Sr3CaHg2Ge2 (P-4m2)

Sr3CaHg2Ge2 was modelled from Sr2HgGe (Fm-3m) by replacing 25% of the Sr by Ca in an ordered pattern.

We optimised the atoms and lattice with plane-wave r2SCAN in our DFT code, keeping the symmetry. For comparison we relaxed it with the hybrid HSE06 (our DFT code), PBEsol (our DFT code) and the machine-learned potential MACE-MPA-0.

Computing times, on virtual CPUs of a shared Intel Xeon server
Method | k-points | One run
r2SCAN (our DFT code) | 4×4×3 | 74 s on 1 CPU
r2SCAN (VASP) | 4×4×3 | not given
PBEsol (our DFT code) | 4×4×3 | 64 s on 1 CPU
MS-B86bl (VASP) | 4×4×3 | not given
SCAN (VASP) | 4×4×3 | not given
HSE06 (our DFT code) | 3×3×2 | 84 s on 1 CPU
MACE-MPA-0 | n/a | under 1 s on 1 CPU
One run is the wall time to compute the 8-atom cell from scratch, at fixed geometry with those k-points, plus any analysis of its bands, orbitals and charges, which differs between methods. Semilocal runs correct the energies, forces and stresses of HSE06 (our DFT code) for a coarse k-mesh, and a single run's time leaves them out.

Spin-orbit coupling is left out of the properties listed below, though the crystal holds Hg. The HSE06 k-mesh is coarse, which can put its gap about 0.1 eV off.

data_Sr3CaHg2Ge2
_symmetry_space_group_name_H-M 'P-4m2'
_symmetry_Int_Tables_number 115
_cell_length_a 5.467
_cell_length_b 5.467
_cell_length_c 7.645
_cell_angle_alpha 90
_cell_angle_beta 90
_cell_angle_gamma 90
loop_
_atom_site_label
_atom_site_fract_x
_atom_site_fract_y
_atom_site_fract_z
Ge1 0.5 0 0.2387
Ca1 0.5 0.5 0
Sr1 0 0 0.5
Sr2 0.5 0.5 0.5
Sr3 0 0 0
Hg1 0 0.5 0.2375

At 0 K, r2SCAN finds no imaginary vibration at the zone centre. Its r2SCAN energy of mixing from Sr2HgGe and Ca2HgGe in the Fm-3m structure is +7 meV/atom.

Property | r2SCAN | HSE06 | PBEsol | MACE-MPA-0
Band gap (eV) | 0.12 | 0.24 | 0.03 | n/a
Formation energy (eV/atom) | −0.653 | −0.576 | −0.616 | −0.559
Volume per atom (Å³) | 28.56 | 29.03 | 27.58 | 29.26
Bulk modulus (GPa) | n/a | n/a | 40 | 33
Shear modulus (GPa) | n/a | n/a | 29 | 23
Debye temperature from elasticity (K) | n/a | n/a | 231 | 210